Sr3Bi4 (Fdd2)

This crystal was derived from Sr3As4 (Fdd2) by replacing As by Bi.

How was it computed?
We optimised the atoms and lattice with plane-wave PBEsol in VASP, keeping the symmetry. For comparison we relaxed it with the machine-learned potential SevenNet-0.

Computing times, on virtual CPUs of a shared server
Method | k-points | One run
PBEsol (VASP) | 6×6×6 | 4.1 min on 16 CPUs
SevenNet-0 | n/a | under 1 s on 1 CPU
One run is the wall time to compute the 14-atom cell from scratch, at fixed geometry with those k-points, plus any analysis of its bands, orbitals and charges, which differs between methods.

The density of states is a broadened average over interpolated bands, and can be 20% or more from the value at the Fermi level itself.

Where are the atoms?
The crystal is orthorhombic (Fdd2). Its primitive cell in POSCAR format:
Sr3Bi4
1.0
0 0 6.3719
-8.0754 0 -3.186
0 -9.6216 -3.186
Bi Sr
8 6
Direct
0.8748 0.308 0.5248
0.042 0.692 0.4752
0.3168 0.192 0.0248
0.1 0.808 0.9752
0.5555 0.8505 0.6675
0.0376 0.1495 0.3325
0.6381 0.3505 0.8325
0.4551 0.6495 0.1675
0.4532 0.9762 0.3288
0.1482 0.0238 0.6712
0.227 0.5238 0.8288
0.8744 0.4762 0.1712
0.4695 0.5 0.5
0.7195 0 0

What is known of its stability?
At 0 K, SevenNet-0 finds no imaginary vibration in a supercell of 28 atoms.

What does the calculation predict?
Property | Method and value
Formation energy (eV/atom) | PBEsol gives −0.740, SevenNet-0 gives −0.731
Volume per atom (Å³) | PBEsol gives 35.36, SevenNet-0 gives 37.03
Bulk modulus (GPa) | SevenNet-0 gives 24
Density of states within 0.4 eV of E_F (states/eV per atom) | PBEsol gives 0.30

It has no band gap in PBEsol, and the states at the Fermi level are mainly Bi p.